Relaxed structures: LaBiO2I2

Sheets with different numbers of (001) layers were taken from layered LaBiO2I2, stacked as in the bulk. Each sheet stands free in vacuum, and its atoms and in-plane lattice relaxed.

A sheet of LaBiO2I2 (P4mm), 1 layer, relaxed in PBE+D3(BJ):
6
Lattice="4.0703 0 0 0 4.0703 0 0 0 19.2098" pbc="T T F"
I 0 0 6.5
La 2.035 2.035 8.421
O 2.035 0 9.638
O 0 2.035 9.638
Bi 0 0 10.852
I 2.035 2.035 12.693

A sheet of LaBiO2I2 (P4mm), 2 layers, relaxed in PBE+D3(BJ):
12
Lattice="4.0743 0 0 0 4.0743 0 0 0 29.3229" pbc="T T F"
I 0 0 7.016
La 2.037 2.037 8.934
O 2.037 0 10.148
O 0 2.037 10.148
Bi 0 0 11.361
I 2.037 2.037 13.174
I 0 0 16.134
La 2.037 2.037 18.025
O 2.037 0 19.239
O 0 2.037 19.239
Bi 0 0 20.452
I 2.037 2.037 22.29

A sheet of LaBiO2I2 (P4mm), 3 layers, relaxed in PBE+D3(BJ):
18
Lattice="4.0763 0 0 0 4.0763 0 0 0 39.436" pbc="T T F"
I 0 0 7.555
La 2.038 2.038 9.472
O 2.038 0 10.685
O 0 2.038 10.685
Bi 0 0 11.897
I 2.038 2.038 13.708
I 0 0 16.652
La 2.038 2.038 18.538
O 2.038 0 19.75
O 0 2.038 19.75
Bi 0 0 20.962
I 2.038 2.038 22.771
I 0 0 25.713
La 2.038 2.038 27.602
O 2.038 0 28.815
O 0 2.038 28.815
Bi 0 0 30.026
I 2.038 2.038 31.864
